Hexagonal FeSbS2Se2 from first principles

FeSbS2Se2 was built from FeTaS2Se2 (P-6m2; itself made from MoS2 by substitution) by replacing Ta by Sb.

How was it computed?
We optimised the atoms and lattice with plane-wave rVV10 in our DFT code, keeping the symmetry. We then ran LAK (VASP) on the result.

Computing times, on virtual CPUs of a shared Intel Xeon (Granite Rapids) server
Method | k-points | One run
rVV10 (our DFT code) | 12×12×3 | 2.4 min on 1 CPU
LAK (VASP) | 12×12×3 | not given
One run is the wall time to compute the 6-atom cell from scratch, at fixed geometry with those k-points, plus any analysis of its bands, orbitals and charges, which differs between methods.

The density of states is a broadened average over interpolated bands, and can be 20% or more from the value at the Fermi level itself. The formation energy's elemental references include the S8 molecule. Bulk FeSbS2Se2 was computed with parallel spins. At its relaxed geometry under rVV10, the lower of two antiparallel starts ends about 15 meV per magnetic atom lower, so the moment, gap and stability given are not the ground state's. The geometry comes from the rVV10 functional, which tends to make lattice constants too large, by up to about 3%.

Where are the atoms?
The crystal is hexagonal, P-6m2 (No. 187), with a = 3.577 Å, c = 11.810 Å. Its sites are S 2i (2/3, 1/3, 0.3507); Fe 1e (2/3, 1/3, 0); Se 2h (1/3, 2/3, 0.1180); Sb 1d (1/3, 2/3, 1/2).

What does the calculation predict?
Property | rVV10 | LAK
Formation energy (eV/atom) | −0.062 | n/a
Spin moment per atom (μB) | 0.31 | 0.53
Volume per atom (Å³) | 21.81 | n/a
Density of states at E_F (states/eV per atom) | 0.57 | 0.68

It has no band gap in rVV10, and the states at the Fermi level are mainly Fe d and S p. Local-orbital PBE in the program CP2K has no result, as it didn't converge within the allowed steps.